Relaxed structures: CsRb3Au4

The Rb and Cs atoms of CsRb3Au4 were arranged in different patterns on the sites that they share. All patterns used one cell of 16 atoms with 8 of these sites, and the atoms and the lattice relaxed.

CsRb3Au4 (P4/mmm), P4/mmm order with 50% unlike pairs, relaxed in r2SCAN (VASP):
{"group": "P4/mmm", "cell": {"a": 5.872, "c": 8.287}, "sites": [["Au", "4i", 0, 0.5, 0.2593], ["Cs", "1c", 0.5, 0.5, 0], ["Rb", "1a", 0, 0, 0], ["Rb", "1b", 0, 0, 0.5], ["Rb", "1d", 0.5, 0.5, 0.5]]}

CsRb3Au4 (P4/mmm), P4/mmm order with 50% unlike pairs, relaxed in LDA (VASP):
{"group": "P4/mmm", "cell": {"a": 5.603, "c": 7.845}, "sites": [["Au", "4i", 0, 0.5, 0.2604], ["Cs", "1c", 0.5, 0.5, 0], ["Rb", "1a", 0, 0, 0], ["Rb", "1b", 0, 0, 0.5], ["Rb", "1d", 0.5, 0.5, 0.5]]}

CsRb3Au4 (P4/mmm), P4/mmm order with 33% unlike pairs, relaxed in r2SCAN (VASP):
{"group": "P4/mmm", "cell": {"a": 8.291, "c": 4.15}, "sites": [["Au", "4k", 0.2417, 0.2417, 0.5], ["Cs", "1c", 0.5, 0.5, 0], ["Rb", "1a", 0, 0, 0], ["Rb", "2f", 0, 0.5, 0]]}

CsRb3Au4 (P4/mmm), P4/mmm order with 33% unlike pairs, relaxed in LDA (VASP):
{"group": "P4/mmm", "cell": {"a": 7.891, "c": 3.949}, "sites": [["Au", "4k", 0.2413, 0.2413, 0.5], ["Cs", "1c", 0.5, 0.5, 0], ["Rb", "1a", 0, 0, 0], ["Rb", "2f", 0, 0.5, 0]]}
